Relaxed structures: Ti2MoWGe4Si4

In Ti2MoWGe4Si4, every Ti atom was replaced by Ni or Zr. Each began in the structure of Ti2MoWGe4Si4, and the atoms and the lattice relaxed within its symmetry.

Ni2MoWGe4Si4 (C222), unstable to distortion according to a learned potential, relaxed in PBEsol (our DFT code):
{"group": "C222", "cell": {"a": 7.989, "b": 9.284, "c": 4.49}, "sites": [["Ge", "8l", 0.0883, 0.2507, 0.7494], ["Mo", "2b", 0, 0.5, 0], ["Ni", "4k", 0.25, 0.25, 0.2477], ["Si", "4e", 0.1697, 0, 0], ["Si", "4f", 0.169, 0.5, 0.5], ["W", "2d", 0, 0, 0.5]]}

Ni2MoWGe4Si4 (C222), unstable to distortion according to a learned potential, relaxed in vdW-DF3-opt2 (Quantum ESPRESSO):
{"group": "C222", "cell": {"a": 8.064, "b": 9.337, "c": 4.502}, "sites": [["Ge", "8l", 0.0892, 0.2506, 0.749], ["Mo", "2b", 0, 0.5, 0], ["Ni", "4k", 0.25, 0.25, 0.2467], ["Si", "4e", 0.1699, 0, 0], ["Si", "4f", 0.1695, 0.5, 0.5], ["W", "2d", 0, 0, 0.5]]}

Ni2MoWGe4Si4 (C222), unstable to distortion according to a learned potential, relaxed in HSE06 (our DFT code):
{"group": "C222", "cell": {"a": 8.283, "b": 9.21, "c": 4.383}, "sites": [["Ge", "8l", 0.0981, 0.2509, 0.7503], ["Mo", "2b", 0, 0.5, 0], ["Ni", "4k", 0.25, 0.25, 0.249], ["Si", "4e", 0.1699, 0, 0], ["Si", "4f", 0.17, 0.5, 0.5], ["W", "2d", 0, 0, 0.5]]}

Zr2MoWGe4Si4 (C222), relaxed in PBEsol (our DFT code):
{"group": "C222", "cell": {"a": 8.672, "b": 8.764, "c": 4.889}, "sites": [["Ge", "8l", 0.0955, 0.2503, 0.7509], ["Mo", "2b", 0, 0.5, 0], ["Si", "4e", 0.1507, 0, 0], ["Si", "4f", 0.1516, 0.5, 0.5], ["W", "2d", 0, 0, 0.5], ["Zr", "4k", 0.25, 0.25, 0.2509]]}

Zr2MoWGe4Si4 (C222), relaxed in vdW-DF3-opt2 (Quantum ESPRESSO):
{"group": "C222", "cell": {"a": 8.772, "b": 8.82, "c": 4.912}, "sites": [["Ge", "8l", 0.2498, 0.4027, 0.7492], ["Mo", "2c", 0, 0.5, 0.5], ["Si", "4g", 0, 0.3518, 0], ["Si", "4h", 0, 0.1474, 0.5], ["W", "2a", 0, 0, 0], ["Zr", "4k", 0.25, 0.25, 0.2493]]}

Zr2MoWGe4Si4 (C222), relaxed in HSE06 (our DFT code):
{"group": "C222", "cell": {"a": 8.706, "b": 8.891, "c": 4.875}, "sites": [["Ge", "8l", 0.2496, 0.4014, 0.749], ["Mo", "2c", 0, 0.5, 0.5], ["Si", "4g", 0, 0.355, 0], ["Si", "4h", 0, 0.1443, 0.5], ["W", "2a", 0, 0, 0], ["Zr", "4k", 0.25, 0.25, 0.2492]]}

Ni2MoWGe4Si4 (C222), held on the lattice of Ti2MoWGe4Si4, relaxed in r2SCAN (our DFT code) (doubtful: the cells may differ in a second way, such as a distortion that only some of them made, so their differences needn't come from the stated change):
{"group": "C222", "cell": {"a": 8.525, "b": 8.643, "c": 4.747}, "sites": [["Ge", "8l", 0.09, 0.2553, 0.7325], ["Mo", "2b", 0, 0.5, 0], ["Ni", "4k", 0.25, 0.25, 0.1529], ["Si", "4e", 0.1585, 0, 0], ["Si", "4f", 0.1848, 0.5, 0.5], ["W", "2d", 0, 0, 0.5]]}

Ni2MoWGe4Si4 (C222), held on the lattice of Ti2MoWGe4Si4, relaxed in PBEsol (our DFT code) (doubtful: the cells may differ in a second way, such as a distortion that only some of them made, so their differences needn't come from the stated change):
{"group": "C222", "cell": {"a": 8.369, "b": 8.671, "c": 4.737}, "sites": [["Ge", "8l", 0.0859, 0.2534, 0.7379], ["Mo", "2b", 0, 0.5, 0], ["Ni", "4k", 0.25, 0.25, 0.164], ["Si", "4e", 0.1622, 0, 0], ["Si", "4f", 0.1793, 0.5, 0.5], ["W", "2d", 0, 0, 0.5]]}

Ni2MoWGe4Si4 (C222), held on the lattice of Ti2MoWGe4Si4, relaxed in vdW-DF3-opt2 (Quantum ESPRESSO) (doubtful: the cells may differ in a second way, such as a distortion that only some of them made, so their differences needn't come from the stated change):
{"group": "C222", "cell": {"a": 8.47, "b": 8.676, "c": 4.764}, "sites": [["Ge", "8l", 0.0864, 0.2546, 0.7357], ["Mo", "2b", 0, 0.5, 0], ["Ni", "4k", 0.25, 0.25, 0.153], ["Si", "4e", 0.1606, 0, 0], ["Si", "4f", 0.1814, 0.5, 0.5], ["W", "2d", 0, 0, 0.5]]}

Ni2MoWGe4Si4 (C222), held on the lattice of Ti2MoWGe4Si4, relaxed in HSE06 (our DFT code) (doubtful: the cells may differ in a second way, such as a distortion that only some of them made, so their differences needn't come from the stated change):
{"group": "C222", "cell": {"a": 8.534, "b": 8.601, "c": 4.728}, "sites": [["Ge", "8l", 0.0884, 0.2561, 0.733], ["Mo", "2b", 0, 0.5, 0], ["Ni", "4k", 0.25, 0.25, 0.1502], ["Si", "4e", 0.159, 0, 0], ["Si", "4f", 0.1844, 0.5, 0.5], ["W", "2d", 0, 0, 0.5]]}
